Orthorhombic LuNbO4 from first principles

This crystal was modelled from YNbO4 (Cmmm; itself made from ZrO2 by substitution) by replacing Y by Lu.

How was it computed?
Structure relaxed by PBE in the program VASP. Also run on that structure: the hybrid HSE06@PBE (GPAW). Relaxed separately: the machine-learned potential SevenNet-l3i5.

Computing times, on virtual CPUs of a shared server
Method | k-points | One run
PBE (VASP) | 5×5×8 | not given
HSE06@PBE (GPAW) | 3×3×5 | 2.4 min on 2 CPUs
SevenNet-l3i5 | n/a | under 1 s on 1 CPU
One run is the wall time to compute the 6-atom cell from scratch, at fixed geometry with those k-points, plus any analysis of its bands, orbitals and charges, which differs between methods.

A machine-learned potential finds that this structure, once disturbed, distorts and gains at least 23 meV per atom. The HSE06@PBE k-mesh misses a band edge, which was reached by a step of 0.23 eV along the PBE bands. PBE (VASP): With the Lu_3 pseudopotential, Lu's bonds to O and F come out up to about 1% shorter than in all-electron runs with the same functional, and volumes up to 4% smaller.

What does the calculation predict?
Property | Method and value
Band gap (eV) | PBE gives 2.24, HSE06@PBE gives 4.24
Formation energy (eV/atom) | PBE gives −3.121, SevenNet-l3i5 gives −3.020
Volume per atom (Å³) | PBE gives 12.89, SevenNet-l3i5 gives 13.13
Bulk modulus (GPa) | PBE gives 181, SevenNet-l3i5 gives 179
Harmonic-mean electron mass (m_e) | PBE gives 0.921
Harmonic-mean hole mass (m_e) | PBE gives 2.24

In PBE the gap is indirect; the valence edge is mainly O p; the conduction edge is mainly Nb d. Local-orbital PBE in the program CP2K disagrees on the harmonic-mean hole mass, giving 3.32 m_e.

What is known of its stability?
At 0 K, PBE finds it unstable, with imaginary vibration at the zone centre (down to 184i cm⁻¹).

Where are the atoms?
{"space_group": "Cmmm (No. 65)", "abc_angstrom": [6.842, 7.051, 3.207], "angles": [90, 90, 90], "sites": [["O", "4i", 0, 0.3184, 0], ["O", "4h", 0.2144, 0, 0.5], ["Lu", "2a", 0, 0, 0], ["Nb", "2c", 0, 0.5, 0.5]]}